Computed properties of Hf2TaC2N (I4mm)

This crystal was modelled from Hf2ZrC2N (I4mm; itself made from HfC by substitution) by replacing Zr by Ta.

The DFT code relaxed the cell in PBEsol, with the DFT code's soft PAW datasets, plane waves to 420 eV, Gaussian smearing of 0.1 eV. A copy was also relaxed with the machine-learned potential PET-OMAD-S.

Computing times, on virtual CPUs of a shared AMD EPYC server
Method | k-points | One run
PBEsol | 11×11×11 | 48 s on 1 CPU
r2SCAN | 11×11×11 | 86 s on 1 CPU
HISS+SOC | 9×9×9 | 2.7 min on 16 CPUs
HSE06 | 9×9×9 | 53 s on 6 CPUs
PET-OMAD-S | n/a | under 1 s on 1 CPU
One run is the wall time to compute the 6-atom cell from scratch, at fixed geometry with those k-points, plus any analysis of its bands, orbitals and charges, which differs between methods.

The formation energy's elemental references include diamond-cubic C. The plasma energy is the unscreened one, from the bands' slopes on the Fermi surface, which was sampled on a fine grid of its own, and not on the k-mesh. It is not the plasmon's energy, which is shifted by transitions between bands. Among metals that have been measured, Drude fits to optical data mostly come within 10% of such values for simple and noble metals. They are up to about 40% lower for transition metals and their compounds, and lower still for strongly correlated ones. The mean over directions is a root mean square. Spin-orbit coupling can matter with Hf and Ta: in tests on metals with 5d elements, it lowered the plasma energy by 5% typically and 17% at most. The resistivity is only the part that phonons cause in a perfect, ordered crystal, by the Boltzmann equation with harmonic phonons and no thermal expansion. In tests, half of 74 compounds measured 1.1 to 2 times r2SCAN's value, or 1.2 to 2.1 times PBEsol's, in part from their defects. A quarter measured more, carbides often several times as much, and a few about a third less than was computed. Spin-orbit coupling is left out, and can matter with Hf or Ta: in tests with Ta, W, Re, Ir and Pt, leaving it out put the resistivity 4 to 36% low. The mean over directions is the inverse of the mean conductivity, and is near a polycrystal's value.

Tetragonal, I4mm (No. 107), with a = 3.185 Å, c = 13.620 Å
C 2a (0, 0, 0.8321), 2a (0, 0, 0.4988)
N 2a (0, 0, 0.1687)
Ta 2a (0, 0, 0.3368)
Hf 2a (0, 0, 0.9979), 2a (0, 0, 0.6658)

Formation energy (eV/atom): PBEsol gives −1.209, PET-OMAD-S gives −1.248
Volume per atom (Å³): PBEsol gives 11.51, PET-OMAD-S gives 11.50
Resistivity from phonons at 300 K (mean over directions), in μΩ cm: PBEsol gives 16.9
Drude plasma energy (mean over directions), in eV: PBEsol gives 6.26

It has no band gap in PBEsol, and the states at the Fermi level are mainly Hf d and Ta d. It has none in HISS+SOC or HSE06 either.

At 0 K, PBEsol finds no imaginary vibration in a supercell of 384 atoms, though r2SCAN in a DFT program finds an imaginary vibration in a supercell of 384 atoms, which may only come from too few k-points.